Relaxed structures: HfNi2B2

In HfNi2B2, a fraction x of the Hf atoms was replaced by Zr. Every composition used one cell of 10 atoms with 2 of these sites, and the atoms and the lattice relaxed.

HfNi2B2 (Fmmm), relaxed in r2SCAN:
{"group": "Fmmm", "cell": {"a": 4.814, "b": 4.815, "c": 8.709}, "sites": [["B", "8i", 0, 0, 0.3988], ["Hf", "4a", 0, 0, 0], ["Ni", "8f", 0.25, 0.25, 0.25]]}

HfNi2B2 (Fmmm), relaxed in PBEsol:
{"group": "Fmmm", "cell": {"a": 4.797, "b": 4.798, "c": 8.677}, "sites": [["B", "8i", 0, 0, 0.3985], ["Hf", "4a", 0, 0, 0], ["Ni", "8f", 0.25, 0.25, 0.25]]}

HfNi2B2 (Fmmm), relaxed in HSE12s:
{"group": "Fmmm", "cell": {"a": 4.8, "b": 4.806, "c": 8.693}, "sites": [["B", "8i", 0, 0, 0.4], ["Hf", "4a", 0, 0, 0], ["Ni", "8f", 0.25, 0.25, 0.25]]}

HfNi2B2 (Fmmm), relaxed in HSE06:
{"group": "Fmmm", "cell": {"a": 4.814, "b": 4.817, "c": 8.697}, "sites": [["B", "8i", 0, 0, 0.3994], ["Hf", "4a", 0, 0, 0], ["Ni", "8f", 0.25, 0.25, 0.25]]}

HfZrNi4B4 (Cmmm), relaxed in PBEsol:
{"group": "Cmmm", "cell": {"a": 4.813, "b": 8.689, "c": 4.813}, "sites": [["B", "4i", 0, 0.3978, 0], ["B", "4j", 0, 0.1017, 0.5], ["Hf", "2c", 0, 0.5, 0.5], ["Ni", "8m", 0.25, 0.25, 0.2505], ["Zr", "2a", 0, 0, 0]]}

HfZrNi4B4 (Cmmm), relaxed in HSE12s:
{"group": "Cmmm", "cell": {"a": 4.812, "b": 8.705, "c": 4.817}, "sites": [["B", "4i", 0, 0.3995, 0], ["B", "4j", 0, 0.1, 0.5], ["Hf", "2c", 0, 0.5, 0.5], ["Ni", "8m", 0.25, 0.25, 0.2504], ["Zr", "2a", 0, 0, 0]]}

HfZrNi4B4 (Cmmm), relaxed in HSE06:
{"group": "Cmmm", "cell": {"a": 4.826, "b": 8.708, "c": 4.829}, "sites": [["B", "4i", 0, 0.3987, 0], ["B", "4j", 0, 0.1007, 0.5], ["Hf", "2c", 0, 0.5, 0.5], ["Ni", "8m", 0.25, 0.25, 0.2503], ["Zr", "2a", 0, 0, 0]]}

ZrNi2B2 (started in I4/mmm), relaxed in HSE12s:
{"group": "Fmmm", "cell": {"a": 4.823, "b": 4.827, "c": 8.718}, "sites": [["B", "8i", 0, 0, 0.3996], ["Ni", "8f", 0.25, 0.25, 0.25], ["Zr", "4a", 0, 0, 0]]}
